Relaxed structures: Nb2PtNi

In Nb2PtNi, every Ni atom was replaced by Cu, Pd or Au. Each began in the structure of Nb2PtNi, and the atoms and the lattice relaxed within its symmetry.

Nb2PtNi (I4/mmm), relaxed in N12 (VASP):
{"group": "I4/mmm", "cell": {"a": 3.871, "c": 7.999}, "sites": [["Nb", "4d", 0, 0.5, 0.25], ["Ni", "2a", 0, 0, 0], ["Pt", "2b", 0, 0, 0.5]]}

Nb2PtNi (I4/mmm), relaxed in LDA (VASP):
{"group": "I4/mmm", "cell": {"a": 3.834, "c": 7.944}, "sites": [["Nb", "4d", 0, 0.5, 0.25], ["Ni", "2a", 0, 0, 0], ["Pt", "2b", 0, 0, 0.5]]}

Nb2PtNi (I4/mmm), relaxed in HSE06 (our DFT code):
{"group": "I4/mmm", "cell": {"a": 3.862, "c": 8.051}, "sites": [["Nb", "4d", 0, 0.5, 0.25], ["Ni", "2a", 0, 0, 0], ["Pt", "2b", 0, 0, 0.5]]}

Nb2PtCu (I4/mmm), relaxed in PBEsol (our DFT code):
{"group": "I4/mmm", "cell": {"a": 3.88, "c": 8.098}, "sites": [["Cu", "2a", 0, 0, 0], ["Nb", "4d", 0, 0.5, 0.25], ["Pt", "2b", 0, 0, 0.5]]}

Nb2PtCu (I4/mmm), relaxed in N12 (VASP):
{"group": "I4/mmm", "cell": {"a": 3.889, "c": 8.141}, "sites": [["Cu", "2a", 0, 0, 0], ["Nb", "4d", 0, 0.5, 0.25], ["Pt", "2b", 0, 0, 0.5]]}

Nb2PtCu (I4/mmm), relaxed in LDA (VASP):
{"group": "I4/mmm", "cell": {"a": 3.853, "c": 8.06}, "sites": [["Cu", "2a", 0, 0, 0], ["Nb", "4d", 0, 0.5, 0.25], ["Pt", "2b", 0, 0, 0.5]]}

Nb2PtCu (I4/mmm), relaxed in HSE06 (our DFT code):
{"group": "I4/mmm", "cell": {"a": 3.892, "c": 8.179}, "sites": [["Cu", "2a", 0, 0, 0], ["Nb", "4d", 0, 0.5, 0.25], ["Pt", "2b", 0, 0, 0.5]]}

Nb2PtPd (I4/mmm), relaxed in PBEsol (our DFT code):
{"group": "I4/mmm", "cell": {"a": 3.939, "c": 8.141}, "sites": [["Nb", "4d", 0, 0.5, 0.25], ["Pd", "2a", 0, 0, 0], ["Pt", "2b", 0, 0, 0.5]]}

Nb2PtPd (I4/mmm), relaxed in N12 (VASP):
{"group": "I4/mmm", "cell": {"a": 3.952, "c": 8.157}, "sites": [["Nb", "4d", 0, 0.5, 0.25], ["Pd", "2a", 0, 0, 0], ["Pt", "2b", 0, 0, 0.5]]}

Nb2PtPd (I4/mmm), relaxed in LDA (VASP):
{"group": "I4/mmm", "cell": {"a": 3.915, "c": 8.097}, "sites": [["Nb", "4d", 0, 0.5, 0.25], ["Pd", "2a", 0, 0, 0], ["Pt", "2b", 0, 0, 0.5]]}

Nb2PtPd (I4/mmm), relaxed in HSE06 (our DFT code):
{"group": "I4/mmm", "cell": {"a": 3.95, "c": 8.177}, "sites": [["Nb", "4d", 0, 0.5, 0.25], ["Pd", "2a", 0, 0, 0], ["Pt", "2b", 0, 0, 0.5]]}

Nb2PtAu (I4/mmm), relaxed in PBEsol (our DFT code):
{"group": "I4/mmm", "cell": {"a": 3.968, "c": 8.312}, "sites": [["Au", "2a", 0, 0, 0], ["Nb", "4d", 0, 0.5, 0.25], ["Pt", "2b", 0, 0, 0.5]]}

Nb2PtAu (I4/mmm), relaxed in N12 (VASP):
{"group": "I4/mmm", "cell": {"a": 3.982, "c": 8.324}, "sites": [["Au", "2a", 0, 0, 0], ["Nb", "4d", 0, 0.5, 0.25], ["Pt", "2b", 0, 0, 0.5]]}

Nb2PtAu (I4/mmm), relaxed in LDA (VASP):
{"group": "I4/mmm", "cell": {"a": 3.943, "c": 8.277}, "sites": [["Au", "2a", 0, 0, 0], ["Nb", "4d", 0, 0.5, 0.25], ["Pt", "2b", 0, 0, 0.5]]}

Nb2PtAu (I4/mmm), relaxed in r2SCAN+rVV10 (our DFT code):
{"group": "I4/mmm", "cell": {"a": 3.983, "c": 8.343}, "sites": [["Au", "2a", 0, 0, 0], ["Nb", "4d", 0, 0.5, 0.25], ["Pt", "2b", 0, 0, 0.5]]}

Nb2PtAu (I4/mmm), relaxed in HSE06 (our DFT code):
{"group": "I4/mmm", "cell": {"a": 3.978, "c": 8.363}, "sites": [["Au", "2a", 0, 0, 0], ["Nb", "4d", 0, 0.5, 0.25], ["Pt", "2b", 0, 0, 0.5]]}

Nb2PtPd (I4/mmm), held on the lattice of Nb2PtNi, relaxed in r2SCAN (our DFT code):
{"group": "I4/mmm", "cell": {"a": 3.881, "c": 8.054}, "sites": [["Nb", "4d", 0, 0.5, 0.25], ["Pd", "2a", 0, 0, 0], ["Pt", "2b", 0, 0, 0.5]]}

Nb2PtPd (I4/mmm), held on the lattice of Nb2PtNi, relaxed in PBEsol (our DFT code):
{"group": "I4/mmm", "cell": {"a": 3.859, "c": 7.991}, "sites": [["Nb", "4d", 0, 0.5, 0.25], ["Pd", "2a", 0, 0, 0], ["Pt", "2b", 0, 0, 0.5]]}

Nb2PtPd (I4/mmm), held on the lattice of Nb2PtNi, relaxed in N12 (VASP):
{"group": "I4/mmm", "cell": {"a": 3.871, "c": 7.999}, "sites": [["Nb", "4d", 0, 0.5, 0.25], ["Pd", "2a", 0, 0, 0], ["Pt", "2b", 0, 0, 0.5]]}

Nb2PtPd (I4/mmm), held on the lattice of Nb2PtNi, relaxed in LDA (VASP):
{"group": "I4/mmm", "cell": {"a": 3.834, "c": 7.943}, "sites": [["Nb", "4d", 0, 0.5, 0.25], ["Pd", "2a", 0, 0, 0], ["Pt", "2b", 0, 0, 0.5]]}

Nb2PtPd (I4/mmm), held on the lattice of Nb2PtNi, relaxed in HSE06 (our DFT code):
{"group": "I4/mmm", "cell": {"a": 3.862, "c": 8.05}, "sites": [["Nb", "4d", 0, 0.5, 0.25], ["Pd", "2a", 0, 0, 0], ["Pt", "2b", 0, 0, 0.5]]}
